Trigonal RbLiSnBr6 from first principles

RbLiSnBr6 was modelled from RbLiSnCl6 (P312) by replacing Cl by Br.

We optimised the atoms and lattice with plane-wave HSE06 in VASP, keeping the symmetry. We then ran SCAN (VASP) on the result. For comparison we relaxed it with r2SCAN (VASP) and the machine-learned potential SevenNet-l3i5+D3(BJ).

Computing times, on virtual CPUs of a shared AMD EPYC server
Method | k-points | One run
HSE06 (VASP) | 3×3×2 | not given
r2SCAN (VASP) | 5×5×4 | not given
SCAN (VASP) | 5×5×4 | not given
TASK (GPAW) | 5×5×4 | 5.4 min on 2 CPUs
r2SCAN50 (VASP) | 3×3×2 | not given
SevenNet-l3i5+D3(BJ) | n/a | under 1 s on 1 CPU
One run is the wall time to compute the 9-atom cell from scratch, at fixed geometry with those k-points, plus any analysis of its bands, orbitals and charges, which differs between methods. Semilocal runs correct the energies, forces and stresses of HSE06 (VASP) for a coarse k-mesh, and a single run's time leaves them out.

The formation energy's elemental references include the Br2 molecule. The HSE06 k-mesh is coarse, which can put its gap about 0.05 eV off.

Trigonal, P312 (No. 149), with a = 6.987 Å, c = 7.753 Å
Li 1d (1/3, 2/3, 1/2)
Br 6l (0.6393, 0.0140, 0.305)
Rb 1a (0, 0, 0)
Sn 1f (2/3, 1/3, 1/2)

Rb has 6 Br at 3.49 Å; Li has 6 Br at 2.75 Å; Sn has 6 Br at 2.62 Å.

Property | Method and value
Band gap (eV) | HSE06 gives 3.16, r2SCAN gives 2.38, SCAN gives 2.41
Formation energy (eV/atom) | HSE06 gives −1.269, r2SCAN gives −1.392, SevenNet-l3i5+D3(BJ) gives −1.334
Volume per atom (Å³) | HSE06 gives 36.42, r2SCAN gives 35.57, SevenNet-l3i5+D3(BJ) gives 33.61
Bulk modulus (GPa) | SevenNet-l3i5+D3(BJ) gives 13
Harmonic-mean electron mass (m_e) | r2SCAN gives 0.850

In HSE06 the gap is nearly direct; the conduction edge is mainly Br p and Sn s. r2SCAN50 typically makes a semiconductor's gap 2.2 eV too wide. The hybrid r2SCAN50 in the program VASP disagrees on the band gap, giving 5.84 eV.

At 0 K, SevenNet-l3i5+D3(BJ) finds a vibration that is very soft or unstable.